Orthorhombic YPtAg from first principles

The starting structure is a calculated one from the Alexandria database (agm005647970).

We optimised the atoms and lattice with plane-wave r2SCAN, keeping the symmetry. For comparison we relaxed it with PBEsol.

Computing times, on virtual CPUs of a shared Intel Xeon server
Method | k-points | One run
r2SCAN | 9×9×7 | 2.8 min on 1 CPU
PBEsol | 9×9×7 | 1.8 min on 1 CPU
r2SCAN+rVV10 | 9×9×7 | 1.7 min on 1 CPU
HSE06 | 7×7×6 | 1.9 min on 6 CPUs
One run is the wall time to compute the 6-atom cell from scratch, at fixed geometry with those k-points, plus any analysis of its bands, orbitals and charges, which differs between methods.

The plasma energy is the unscreened one, from the bands' slopes on the Fermi surface, which was sampled on a fine grid of its own, and not on the k-mesh. It is not the plasmon's energy, which is shifted by transitions between bands. Among metals that have been measured, Drude fits to optical data mostly come within 10% of such values for simple and noble metals. They are up to about 40% lower for transition metals and their compounds, and lower still for strongly correlated ones. The mean over directions is a root mean square. Spin-orbit coupling can matter with Pt: in tests on metals with 5d elements, it lowered the plasma energy by 5% typically and 17% at most. The resistivity is only the part that phonons cause in a perfect, ordered crystal, by the Boltzmann equation with harmonic phonons and no thermal expansion. In tests, half of 74 compounds measured 1.1 to 2 times r2SCAN's value, or 1.2 to 2.1 times PBEsol's, in part from their defects. A quarter measured more, carbides often several times as much, and a few about a third less than was computed. Spin-orbit coupling is left out, and can matter with Pt: in tests with Ta, W, Re, Ir and Pt, leaving it out put the resistivity 4 to 36% low. The mean over directions is the inverse of the mean conductivity, and is near a polycrystal's value.

data_YPtAg
_symmetry_space_group_name_H-M 'Cmcm'
_symmetry_Int_Tables_number 63
_cell_length_a 4.533
_cell_length_b 9.628
_cell_length_c 5.61
_cell_angle_alpha 90
_cell_angle_beta 90
_cell_angle_gamma 90
loop_
_atom_site_label
_atom_site_fract_x
_atom_site_fract_y
_atom_site_fract_z
Y1 0 0.6964 0.25
Ag1 0 0 0
Pt1 0 0.3848 0.25

At 0 K, r2SCAN finds no imaginary vibration in a supercell of 108 atoms.

Method | Formation energy (eV/atom) | Volume per atom (Å³) | Resistivity from phonons at 300 K (mean over directions), in μΩ cm | Drude plasma energy (mean over directions), in eV
r2SCAN | −0.893 | 20.40 | 15.4 | 4.18
PBEsol | −0.810 | 19.78 | 14.6 | 4.15

It has no band gap in r2SCAN. It has none in HSE06 either.